Relaxed structures: Cs2NaVO4

One point defect at a time was put into Cs2NaVO4: Cs-on-Na antisite; Cs vacancy (7-fold site); Cu interstitial. The perfect cell has 32 atoms. Its lattice was held, and the atoms relaxed.

Cs2NaVO4 (P21/m), relaxed in r2SCAN:
{"group": "P2_1/m", "cell": {"a": 6.054, "b": 6.165, "c": 8.318, "beta": 92.97}, "sites": [["Cs", "2e", 0.1542, 0.75, 0.1829], ["Cs", "2e", 0.3004, 0.25, 0.5114], ["Na", "2e", 0.371, 0.25, 0.0256], ["O", "2e", 0.0595, 0.25, 0.1767], ["O", "2e", 0.1984, 0.75, 0.5538], ["O", "4f", 0.3465, 0.5251, 0.8327], ["V", "2e", 0.2064, 0.75, 0.7595]]}

Cs2NaVO4 (P21/m), relaxed in PBEsol:
{"group": "P2_1/m", "cell": {"a": 6.05, "b": 6.132, "c": 8.218, "beta": 93.3}, "sites": [["Cs", "2e", 0.1432, 0.75, 0.1804], ["Cs", "2e", 0.3032, 0.25, 0.5153], ["Na", "2e", 0.3759, 0.25, 0.0287], ["O", "2e", 0.0673, 0.25, 0.1835], ["O", "2e", 0.1968, 0.75, 0.5477], ["O", "4f", 0.3381, 0.5234, 0.8323], ["V", "2e", 0.2003, 0.75, 0.7559]]}

A neutral Cs-on-Na antisite in Cs2NaVO4 (P21/m), 32-atom cell, relaxed in r2SCAN:
32
Lattice="-6.0541 6.1646 0.017 -6.0541 -6.1646 0.017 5.6471 0 8.2914" pbc="T T T"
Na -4.044 -1.638 0.168
Na -10.098 -1.445 0.185
Cs -1.925 1.541 0.167
O -6.121 -2.063 1.331
O -6.121 5.145 1.331
O -8.025 0.009 1.398
O -8.025 3.073 1.398
Cs -5.283 1.541 1.562
Cs -4.642 -4.623 1.654
O -2.833 -0.531 1.81
O -2.833 3.613 1.81
V -1.513 -1.596 2.065
V -7.567 -1.486 2.082
O -1.294 -1.753 3.75
O -7.348 -1.329 3.767
Cs -1.873 1.541 3.965
Cs -1.888 -4.623 4.194
Cs -4.442 -1.546 4.23
Cs -4.442 4.628 4.23
O -4.775 1.541 4.493
O 1.081 1.541 4.568
V -4.818 1.541 6.199
V 0.916 1.541 6.269
O -0.392 -4.623 6.633
Cs -1.336 -1.456 6.721
O -0.75 1.541 6.662
Cs -1.336 4.539 6.721
O -4.029 0.145 6.839
O -4.029 2.937 6.839
O 1.631 0.124 6.927
O 1.631 2.958 6.927
Na -2.502 1.541 8.017

A neutral Cs-on-Na antisite in Cs2NaVO4 (P21/m), 32-atom cell, relaxed in PBEsol:
32
Lattice="-6.0503 6.1324 0.0326 -6.0503 -6.1324 0.0326 5.6218 0 8.1746" pbc="T T T"
Na -4.022 -1.631 0.184
Na -10.072 -1.435 0.216
Cs -1.937 1.533 0.158
O -6.115 -2.053 1.342
O -6.115 5.119 1.342
O -8.042 0.003 1.419
O -8.042 3.063 1.419
Cs -5.285 1.533 1.542
Cs -4.671 -4.599 1.638
O -2.823 -0.495 1.82
O -2.823 3.562 1.82
V -1.513 -1.577 2.067
V -7.563 -1.489 2.1
O -1.288 -1.745 3.75
O -7.338 -1.322 3.783
Cs -1.913 1.533 3.944
Cs -1.896 -4.599 4.126
Cs -4.451 -1.54 4.189
Cs -4.451 4.606 4.189
O -4.82 1.533 4.405
O 1.052 1.533 4.465
V -4.843 1.533 6.112
V 0.903 1.533 6.169
O -0.417 -4.599 6.555
O -0.76 1.533 6.58
Cs -1.342 -1.44 6.651
O -4.04 0.135 6.733
O -4.04 2.931 6.733
Cs -1.342 4.506 6.651
O 1.627 0.119 6.821
O 1.627 2.947 6.821
Na -2.527 1.533 7.919

A neutral Cs vacancy (7-fold site) in Cs2NaVO4 (P21/m), 32-atom cell, spin-polarized, relaxed in r2SCAN:
31
Lattice="-6.0541 6.1646 0.017 -6.0541 -6.1646 0.017 5.6471 0 8.2914" pbc="T T T"
Na -9.888 -1.573 0.232
Na -3.834 -1.51 0.215
O -8.2 -2.956 1.341
O -2.146 -0.127 1.324
O -2.189 -2.871 1.392
O -5.758 -1.556 1.45
O -8.243 -0.212 1.409
O -5.758 4.639 1.45
Cs -5.041 -4.623 1.638
Cs -5.483 1.541 1.736
V -7.384 -1.589 1.988
V -1.33 -1.493 1.97
O -7.405 -1.701 3.69
O -1.351 -1.381 3.673
Cs -2.058 1.541 4.057
Cs -4.356 -1.686 4.23
Cs -4.356 4.768 4.23
O 0.863 1.541 4.638
O -5.015 1.541 4.651
V 0.886 1.541 6.346
V -5.069 1.541 6.358
Cs -1.269 -1.62 6.704
Cs -1.269 4.703 6.704
O -0.629 -4.623 6.923
O 1.707 0.149 6.925
O -0.741 1.541 6.895
O 1.707 2.933 6.925
O -4.246 0.155 6.95
O -4.246 2.927 6.95
Na 3.388 1.541 8.043
Na -2.635 1.541 8.141

A neutral Cs vacancy (7-fold site) in Cs2NaVO4 (P21/m), 32-atom cell, spin-polarized, relaxed in PBEsol (doubtful):
31
Lattice="-6.0503 6.1324 0.0326 -6.0503 -6.1324 0.0326 5.6218 0 8.1746" pbc="T T T"
Na -9.845 -1.575 0.288
Na -3.794 -1.491 0.255
O -8.106 -2.956 1.327
O -2.056 -0.11 1.294
O -2.143 -2.859 1.385
O -8.194 -0.207 1.417
O -5.699 -1.526 1.523
O -5.699 4.593 1.523
Cs -5.132 -4.599 1.59
Cs -5.57 1.533 1.732
V -7.344 -1.58 2.011
V -1.293 -1.486 1.978
O -7.415 -1.703 3.713
O -1.365 -1.363 3.68
Cs -2.079 1.533 3.958
Cs -4.343 -1.686 4.226
Cs -4.343 4.753 4.226
O -4.976 1.533 4.55
O 0.824 1.533 4.534
V 0.816 1.533 6.243
V -5.123 1.533 6.252
O -0.71 -4.599 6.724
Cs -1.211 -1.604 6.652
Cs -1.211 4.67 6.652
O 1.625 0.138 6.831
O -0.82 1.533 6.762
O 1.625 2.928 6.831
O -4.338 0.142 6.888
O -4.338 2.924 6.888
Na 3.341 1.533 7.887
Na -2.701 1.533 8.032

A neutral Cu interstitial in Cs2NaVO4 (P21/m), 32-atom cell, spin-polarized, relaxed in r2SCAN:
{"group": "P-1", "cell": {"a": 8.64, "b": 8.64, "c": 10.032, "alpha": 113.13, "beta": 113.13, "gamma": 91.04}, "sites": [["Cs", "2i", 0.019, 0.7344, 0.5135], ["Cs", "2i", 0.1583, 0.3813, 0.218], ["Cs", "2i", 0.3426, 0.1971, 0.8107], ["Cs", "2i", 0.4955, 0.7895, 0.5125], ["Cu", "1a", 0, 0, 0], ["Na", "2i", 0.2164, 0.5745, 0.0212], ["Na", "2i", 0.3081, 0.9243, 0.9854], ["O", "2i", 0.0056, 0.671, 0.1506], ["O", "2i", 0.0527, 0.0001, 0.8431], ["O", "2i", 0.1869, 0.9854, 0.4386], ["O", "2i", 0.2255, 0.6059, 0.8117], ["O", "2i", 0.2886, 0.8719, 0.1897], ["O", "2i", 0.3147, 0.5192, 0.5574], ["O", "2i", 0.4541, 0.4904, 0.1606], ["O", "2i", 0.4808, 0.8284, 0.8392], ["V", "2i", 0.11, 0.8812, 0.2321], ["V", "2i", 0.3933, 0.6142, 0.7621]]}

A neutral Cu interstitial in Cs2NaVO4 (P21/m), 32-atom cell, spin-polarized, relaxed in PBEsol:
{"group": "P-1", "cell": {"a": 8.615, "b": 8.615, "c": 9.921, "alpha": 113.26, "beta": 113.26, "gamma": 90.77}, "sites": [["Cs", "2i", 0.0196, 0.7346, 0.5132], ["Cs", "2i", 0.1611, 0.3797, 0.216], ["Cs", "2i", 0.3407, 0.1999, 0.8114], ["Cs", "2i", 0.4945, 0.7896, 0.5118], ["Cu", "1a", 0, 0, 0], ["Na", "2i", 0.2167, 0.5756, 0.0206], ["Na", "2i", 0.3091, 0.9249, 0.9866], ["O", "2i", 0.0091, 0.6726, 0.1532], ["O", "2i", 0.0539, 0, 0.8422], ["O", "2i", 0.1878, 0.9896, 0.442], ["O", "2i", 0.2205, 0.6026, 0.8059], ["O", "2i", 0.2941, 0.873, 0.1948], ["O", "2i", 0.3142, 0.5176, 0.5518], ["O", "2i", 0.4565, 0.4937, 0.1622], ["O", "2i", 0.4798, 0.8265, 0.8383], ["V", "2i", 0.1123, 0.8831, 0.2334], ["V", "2i", 0.391, 0.6119, 0.7589]]}
